Trigonal NbZrTiO6 from first principles

NbZrTiO6 was modelled from HfZrTiO6 (P3m1; itself made from HfO2 by substitution) by replacing Hf by Nb.

The geometry is from PBE (VASP, 520 eV cutoff) under symmetry constraints. Values from the machine-learned potential SevenNet-0 follow a separate relaxation.

Computing times, on virtual CPUs of a shared server
Method | k-points | One run
PBE (VASP) | 11×11×4 | 4.2 min on 2 CPUs
r2SCAN (VASP) | 11×11×4 | 6.3 min on 4 CPUs
SevenNet-0 | n/a | under 1 s on 1 CPU
One run is the wall time to compute the 9-atom cell from scratch, at fixed geometry with those k-points, plus any analysis of its bands, orbitals and charges, which differs between methods.

A machine-learned potential finds that this structure, once disturbed, distorts and gains at least 122 meV per atom. The last PBE run on this cell left a force of 0.18 eV/Å, so it isn't at rest in the electronic state that this run found. The density of states is a broadened average over interpolated bands, and can be 20% or more from the value at the Fermi level itself. PBE often misses the gap of magnetic compounds like this one. The spins were started parallel, and another order may lie lower.

Property | PBE | SevenNet-0
Formation energy (eV/atom) | −2.843 | −2.835
Spin moment per atom (μB) | 0.11 | n/a
Volume per atom (Å³) | 10.41 | 10.48
Bulk modulus (GPa) | n/a | 211
Density of states at E_F (states/eV per atom) | 0.50 | n/a

It has no band gap in PBE, and the states at the Fermi level are mainly Ti d and Nb d.

At 0 K, SevenNet-0 finds it unstable, with imaginary vibration in a supercell of 36 atoms (down to 162i cm⁻¹).

The crystal is trigonal (P3m1). Its primitive cell in POSCAR format:
NbZrTiO6
1.0
3.5536 0 0
-1.7768 3.0775 0
0 0 8.5695
O Ti Zr Nb
6 1 1 1
Direct
0 0 0.7405
0.6667 0.3333 0.9098
0.6667 0.3333 0.4136
0.3333 0.6667 0.5785
0.3333 0.6667 0.0895
0 0 0.2659
0.6667 0.3333 0.6657
0 0 0.9915
0.3333 0.6667 0.3449